Relaxed structures: Co3Ni7

One point defect at a time was put into Co3Ni7: Co vacancy (next to 12 Ni); Ni vacancy (site 4 of 4). The perfect cell has 30 atoms. Its lattice was held, and the atoms relaxed.

Co3Ni7 (C2/m), spin-polarized, relaxed in r2SCAN:
{"group": "C2/m", "cell": {"a": 12.504, "b": 3.486, "c": 4.928, "beta": 99.41}, "sites": [["Co", "2a", 0, 0, 0], ["Co", "4i", 0.2034, 0, 0.5995], ["Ni", "2c", 0, 0, 0.5], ["Ni", "4i", 0.099, 0.5, 0.7975], ["Ni", "4i", 0.0998, 0.5, 0.2999], ["Ni", "4i", 0.1989, 0, 0.0984]]}

A neutral Co vacancy (next to 12 Ni) in Co3Ni7 (C2/m), 30-atom cell, spin-polarized, relaxed in PBEsol:
{"group": "P-1", "cell": {"a": 6.004, "b": 6.482, "c": 8.471, "alpha": 108.74, "beta": 90.37, "gamma": 90.32}, "sites": [["Co", "2i", 0.0033, 0.4052, 0.6004], ["Co", "2i", 0.3322, 0.5969, 0.7349], ["Co", "2i", 0.333, 0.9999, 0.3306], ["Co", "2i", 0.3352, 0.4033, 0.9342], ["Ni", "1b", 0, 0, 0.5], ["Ni", "2i", 0, 0.4001, 0.0998], ["Ni", "2i", 0.0002, 0.1982, 0.2977], ["Ni", "2i", 0.0013, 0.1968, 0.8019], ["Ni", "2i", 0.3299, 0.1958, 0.1304], ["Ni", "2i", 0.3315, 0.8008, 0.033], ["Ni", "2i", 0.332, 0.6003, 0.233], ["Ni", "2i", 0.3325, 0.8021, 0.5342], ["Ni", "2i", 0.3332, 0.9993, 0.834], ["Ni", "2i", 0.3332, 0.3989, 0.4323], ["Ni", "2i", 0.3338, 0.1996, 0.6331]]}

A neutral Co vacancy (next to 12 Ni) in Co3Ni7 (C2/m), 30-atom cell, spin-polarized, relaxed in r2SCAN:
{"group": "P-1", "cell": {"a": 6.036, "b": 6.49, "c": 8.538, "alpha": 71.93, "beta": 89.97, "gamma": 88.48}, "sites": [["Co", "2i", 0.0046, 0.5932, 0.6006], ["Co", "2i", 0.3312, 0.404, 0.7353], ["Co", "2i", 0.3336, 0.0007, 0.3299], ["Co", "2i", 0.3356, 0.5959, 0.9342], ["Ni", "1b", 0, 0, 0.5], ["Ni", "2i", 0.0013, 0.8028, 0.8012], ["Ni", "2i", 0.0014, 0.603, 0.0981], ["Ni", "2i", 0.0018, 0.8025, 0.2978], ["Ni", "2i", 0.3308, 0.8049, 0.13], ["Ni", "2i", 0.331, 0.3994, 0.2341], ["Ni", "2i", 0.3311, 0.0008, 0.8347], ["Ni", "2i", 0.3315, 0.1978, 0.5346], ["Ni", "2i", 0.332, 0.199, 0.0339], ["Ni", "2i", 0.3343, 0.8014, 0.6328], ["Ni", "2i", 0.3346, 0.6026, 0.4319]]}

A neutral Ni vacancy (site 4 of 4) in Co3Ni7 (C2/m), 30-atom cell, spin-polarized, relaxed in PBEsol:
29
Lattice="-0.9073 -3.4502 4.8287 6.2478 -1.7251 -0.0135 -0.9073 6.9005 4.8287" pbc="T T T"
Ni 0.965 1.721 1.441
Co 3.375 -1.697 1.916
Co 3.367 1.696 1.922
Ni 5.784 -1.71 2.388
Ni 5.783 1.705 2.391
Co 2.003 -0.005 2.879
Ni 4.364 -3.445 3.391
Ni 4.365 -0.007 3.367
Ni 4.361 3.452 3.377
Ni 0.51 -1.721 3.851
Ni 0.497 1.705 3.852
Ni 2.935 1.718 4.343
Ni 2.946 -1.744 4.353
Co 5.316 -5.139 4.833
Co 5.314 -1.759 4.832
Co 5.339 1.723 4.812
Ni 1.51 -3.445 5.295
Ni 1.496 -0.008 5.305
Ni 1.496 3.453 5.294
Ni 3.92 -0.012 5.797
Ni 3.918 3.462 5.791
Ni 0.07 1.72 6.273
Ni 0.071 5.184 6.266
Co 2.443 1.727 6.76
Ni -1.36 3.456 7.244
Co 1.091 -0.014 7.711
Co 1.106 3.469 7.707
Ni -0.4 1.741 8.682
Ni 2.037 1.751 9.179

A neutral Ni vacancy (site 4 of 4) in Co3Ni7 (C2/m), 30-atom cell, spin-polarized, relaxed in r2SCAN:
29
Lattice="-0.8517 -3.4862 4.8534 6.2516 -1.7431 0.059 -0.8517 6.9725 4.8534" pbc="T T T"
Co 6.205 -1.682 0.099
Co 3.4 -1.71 1.965
Co 3.399 1.71 1.976
Ni 5.822 -1.741 2.497
Ni 5.815 1.735 2.495
Co 2.051 0.006 2.91
Ni 4.412 -3.488 3.477
Ni 4.42 -0.011 3.456
Ni 4.412 3.497 3.467
Ni 0.571 -1.745 3.87
Ni 0.555 1.734 3.872
Ni 2.991 -1.751 4.414
Ni 2.999 1.736 4.417
Ni 2.988 5.244 4.421
Co 5.348 -1.802 4.947
Co -0.85 3.487 4.852
Ni 1.555 -3.476 5.333
Ni 1.547 -0.007 5.341
Ni 1.55 3.483 5.34
Ni 3.978 -0.009 5.896
Ni 3.98 3.494 5.894
Ni 0.127 -1.745 6.307
Ni 0.133 1.735 6.305
Ni 0.143 5.242 6.298
Co 2.51 1.742 6.847
Ni -1.27 3.493 7.287
Co 1.197 -0.024 7.763
Co 1.209 3.501 7.76
Ni -0.285 1.757 8.729
